Computed properties of BaAl2PbO6 (P4/mmm)

BaAl2PbO6 was derived from BaAl2ZrO6 (P4/mmm; itself made from LaAlO3 by substitution) by replacing Zr by Hf, then replacing Hf by Pb.

How was it computed?
The geometry is from PBEsol (VASP, 520 eV cutoff) under symmetry constraints. Single-point runs followed with MS2 (VASP). Values from the machine-learned potential MACE-MPA-0 follow a separate relaxation.

Computing times, on virtual CPUs of a shared server
Method | k-points | One run
PBEsol (VASP) | 8×8×4 | 2.3 min on 1 CPU
MS2 (VASP) | 8×8×4 | 3.6 min on 2 CPUs
MACE-MPA-0 | n/a | under 1 s on 1 CPU
One run is the wall time to compute the 10-atom cell from scratch, at fixed geometry with those k-points, plus any analysis of its bands, orbitals and charges, which differs between methods.

A machine-learned potential finds that this structure, once disturbed, distorts and gains at least 58 meV per atom. The density of states is a broadened average over interpolated bands, and can be 20% or more from the value at the Fermi level itself.

Where are the atoms?
data_BaAl2PbO6
_symmetry_space_group_name_H-M 'P4/mmm'
_symmetry_Int_Tables_number 123
_cell_length_a 3.859
_cell_length_b 3.859
_cell_length_c 7.518
_cell_angle_alpha 90
_cell_angle_beta 90
_cell_angle_gamma 90
loop_
_atom_site_label
_atom_site_fract_x
_atom_site_fract_y
_atom_site_fract_z
O1 0 0.5 0.2314
O2 0 0 0
O3 0 0 0.5
Al1 0 0 0.2444
Pb1 0.5 0.5 0
Ba1 0.5 0.5 0.5

What is known of its stability?
At 0 K, MACE-MPA-0 finds it unstable, with imaginary vibration at the zone centre (down to 67i cm⁻¹).

What does the calculation predict?
Property | Method and value
Formation energy (eV/atom) | PBEsol gives −2.266, MACE-MPA-0 gives −2.305
Volume per atom (Å³) | PBEsol gives 11.20, MACE-MPA-0 gives 11.84
Bulk modulus (GPa) | MACE-MPA-0 gives 130
Density of states at E_F (states/eV per atom) | PBEsol gives 0.55, MS2 gives 0.48

It has no band gap in PBEsol, and the states at the Fermi level are mainly O p.